Relaxed structures: WSeTe

Biaxial strain was applied to WSeTe in the (0001) plane. Positive strain is tensile. Indices refer to the conventional cell of the ordered crystal (P-3m1). The atoms and the rest of the lattice relaxed, so that the only stress is the imposed one.

WSeTe (P-3m1), relaxed in r2SCAN+D3(BJ) (VASP):
{"group": "P-3m1", "cell": {"a": 3.415, "c": 13.623}, "sites": [["Se", "2d", "1/3", "2/3", 0.6163], ["Te", "2d", "1/3", "2/3", 0.871], ["W", "2d", "1/3", "2/3", 0.2653]]}

WSeTe (P-3m1), relaxed in LDA (SIESTA):
{"group": "P-3m1", "cell": {"a": 3.382, "c": 13.163}, "sites": [["Se", "2d", "1/3", "2/3", 0.6111], ["Te", "2d", "1/3", "2/3", 0.878], ["W", "2d", "1/3", "2/3", 0.2648]]}

WSeTe (P-3m1), -1% biaxial strain in the (0001) plane, relaxed in r2SCAN+D3(BJ) (VASP):
{"group": "P-3m1", "cell": {"a": 3.38, "c": 13.682}, "sites": [["Se", "2d", "1/3", "2/3", 0.6159], ["Te", "2d", "1/3", "2/3", 0.8715], ["W", "2d", "1/3", "2/3", 0.2653]]}

WSeTe (P-3m1), -1% biaxial strain in the (0001) plane, relaxed in rev-vdW-DF2 (VASP):
{"group": "P-3m1", "cell": {"a": 3.384, "c": 13.685}, "sites": [["Se", "2d", "1/3", "2/3", 0.6149], ["Te", "2d", "1/3", "2/3", 0.8736], ["W", "2d", "1/3", "2/3", 0.2648]]}

WSeTe (P-3m1), +1% biaxial strain in the (0001) plane, relaxed in r2SCAN+D3(BJ) (VASP):
{"group": "P-3m1", "cell": {"a": 3.449, "c": 13.562}, "sites": [["Se", "2d", "1/3", "2/3", 0.6166], ["Te", "2d", "1/3", "2/3", 0.8706], ["W", "2d", "1/3", "2/3", 0.2654]]}

WSeTe (P-3m1), +1% biaxial strain in the (0001) plane, relaxed in rev-vdW-DF2 (VASP):
{"group": "P-3m1", "cell": {"a": 3.452, "c": 13.557}, "sites": [["Se", "2d", "1/3", "2/3", 0.6156], ["Te", "2d", "1/3", "2/3", 0.8728], ["W", "2d", "1/3", "2/3", 0.2648]]}

WSeTe (P-3m1), +2% biaxial strain in the (0001) plane, relaxed in r2SCAN+D3(BJ) (VASP):
{"group": "P-3m1", "cell": {"a": 3.483, "c": 13.504}, "sites": [["Se", "2d", "1/3", "2/3", 0.617], ["Te", "2d", "1/3", "2/3", 0.8703], ["W", "2d", "1/3", "2/3", 0.2653]]}

WSeTe (P-3m1), +2% biaxial strain in the (0001) plane, relaxed in rev-vdW-DF2 (VASP):
{"group": "P-3m1", "cell": {"a": 3.486, "c": 13.491}, "sites": [["Se", "2d", "1/3", "2/3", 0.616], ["Te", "2d", "1/3", "2/3", 0.8726], ["W", "2d", "1/3", "2/3", 0.2647]]}

WSeTe (P-3m1), +2% biaxial strain in the (0001) plane, relaxed in LDA (SIESTA):
{"group": "P-3m1", "cell": {"a": 3.45, "c": 13.034}, "sites": [["Se", "2d", "1/3", "2/3", 0.612], ["Te", "2d", "1/3", "2/3", 0.8775], ["W", "2d", "1/3", "2/3", 0.2645]]}

WSeTe (P-3m1), +2% biaxial strain in the (0001) plane, other dimensions held, relaxed in r2SCAN+D3(BJ) (VASP):
{"group": "P-3m1", "cell": {"a": 3.483, "c": 13.623}, "sites": [["Se", "2d", "1/3", "2/3", 0.6179], ["Te", "2d", "1/3", "2/3", 0.8691], ["W", "2d", "1/3", "2/3", 0.2653]]}

WSeTe (P-3m1), +2% biaxial strain in the (0001) plane, other dimensions held, relaxed in rev-vdW-DF2 (VASP):
{"group": "P-3m1", "cell": {"a": 3.486, "c": 13.621}, "sites": [["Se", "2d", "1/3", "2/3", 0.617], ["Te", "2d", "1/3", "2/3", 0.8713], ["W", "2d", "1/3", "2/3", 0.2648]]}
